Computed properties of K3Bi3Te2SSe3 (Cm)

This crystal was derived from KBiSSe (R3m) by replacing 66.7% of the S by Te in an ordered pattern.

How was it computed?
r2SCAN: meta-GGA DFT (our DFT code), gave the structure
HSE06: hybrid DFT (our DFT code), at the r2SCAN geometry
PBEsol: plane-wave DFT (our DFT code), relaxed for itself

Computing times, on virtual CPUs of a shared AMD EPYC server
Method | k-points | One run
r2SCAN (our DFT code) | 4×4×3 | 1.7 min on 1 CPU
PBEsol (our DFT code) | 4×4×3 | 68 s on 1 CPU
DD-r2SCANH (VASP) | 2×2×2 | not given
HSE06 (our DFT code) | 2×2×2 | 54 s on 1 CPU
One run is the wall time to compute the 12-atom cell from scratch, at fixed geometry with those k-points, plus any analysis of its bands, orbitals and charges, which differs between methods. One run of DD-r2SCANH (VASP) leaves out the run for its permittivity.

Spin-orbit coupling is left out of the properties listed below, though the crystal holds Bi and Te. The formation energy's elemental references include the S8 molecule.

What does the calculation predict?
Property | r2SCAN | HSE06 | PBEsol
Band gap (eV) | 1.42 | 1.67 | 1.06
Formation energy (eV/atom) | −0.843 | n/a | −0.717
Volume per atom (Å³) | 32.23 | n/a | 31.30
Mean static permittivity | 44.7 | n/a | n/a

In r2SCAN the gap is indirect; the valence edge is mainly Te p and Se p; the conduction edge is mainly Bi p. LMBJ in the program VASP has no result, as it failed a test of convergence.

What is known of its stability?
At 0 K, r2SCAN finds no imaginary vibration at the zone centre. Its r2SCAN energy of mixing from KBiSSe and KBiTeSe in the R3m structure is +16 meV/atom.

Where are the atoms?
The crystal is monoclinic (Cm). Its primitive cell in POSCAR format:
K3Bi3Te2SSe3
1.0
-6.5259 -3.7678 -0.0143
-0.0055 7.5451 0.0072
-2.1882 -1.2634 -7.8567
Te S K Se Bi
2 1 3 3 3
Direct
0.2455 0.0025 0.267
0.5764 0.6642 0.267
0.9035 0.3333 0.3022
0.0065 0.0186 0.9789
0.3213 0.6481 0.9789
0.6933 0.3333 0.9739
0.1047 0.6778 0.7039
0.432 0.3333 0.7045
0.7603 0.9889 0.7039
0.833 0.6549 0.4998
0.1545 0.3333 0.4923
0.5115 0.0118 0.4998